Crystal record: MgPd6In (P4/mmm)

This crystal was derived from MgPt6Ga (P4/mmm) by replacing Pt by Pd, then replacing Ga by In.

We optimised the atoms and lattice with plane-wave r2SCAN in our DFT code, keeping the symmetry. For comparison we relaxed it with the hybrid HSE06 (our DFT code), PBEsol (our DFT code) and the machine-learned potential PET-OMAD-S.

Computing times, on virtual CPUs of a shared AMD EPYC server
Method | k-points | One run
r2SCAN (our DFT code) | 10×10×5 | 63 s on 1 CPU
PBEsol (our DFT code) | 10×10×5 | 38 s on 1 CPU
r2SCAN+D3(BJ)-ATM (our DFT code) | 10×10×5 | 38 s on 1 CPU
HSE06 (our DFT code) | 8×8×4 | 52 s on 6 CPUs
PET-OMAD-S | n/a | under 1 s on 1 CPU
One run is the wall time to compute the 8-atom cell from scratch, at fixed geometry with those k-points, plus any analysis of its bands, orbitals and charges, which differs between methods.

HSE06 tends to make a metal's bands too wide and its moments too large, so a GGA is often nearer to measurement. The density of states is a broadened average over interpolated bands, and can be 20% or more from the value at the Fermi level itself. The k-mesh alone can make changes of about 3% in the density of states, so its trend here is hardly resolved. A review of the runs doubts the shear modulus and density of states from HSE06 (our DFT code), as the k-mesh, or the interpolation on it, may be too coarse.

Property | r2SCAN | HSE06 | PBEsol | PET-OMAD-S
Formation energy (eV/atom) | −0.467 | −0.591 | −0.444 | −0.450
Volume per atom (Å³) | 15.59 | 15.68 | 15.27 | 15.26
Bulk modulus (GPa) | 151 | 141 | 162 | 151
Density of states at E_F (states/eV per atom) | 0.90 | 0.62 | 0.98 | n/a
Shear modulus (GPa) | 37 | 23 | 45 | 40
Debye temperature from elasticity (K) | 254 | 200 | 279 | 265

It has no band gap in r2SCAN, and the states at the Fermi level are mainly Pd d. It has none in HSE06 either. VdW-DF2 in the program VASP disagrees on the volume per atom, giving 17.61 Å³.

At 0 K, PBEsol finds no imaginary vibration at the zone centre.

data_MgPd6In
_symmetry_space_group_name_H-M 'P4/mmm'
_symmetry_Int_Tables_number 123
_cell_length_a 3.972
_cell_length_b 3.972
_cell_length_c 7.905
_cell_angle_alpha 90
_cell_angle_beta 90
_cell_angle_gamma 90
loop_
_atom_site_label
_atom_site_fract_x
_atom_site_fract_y
_atom_site_fract_z
Mg1 0 0 0
In1 0 0 0.5
Pd1 0.5 0.5 0
Pd2 0.5 0.5 0.5
Pd3 0 0.5 0.2464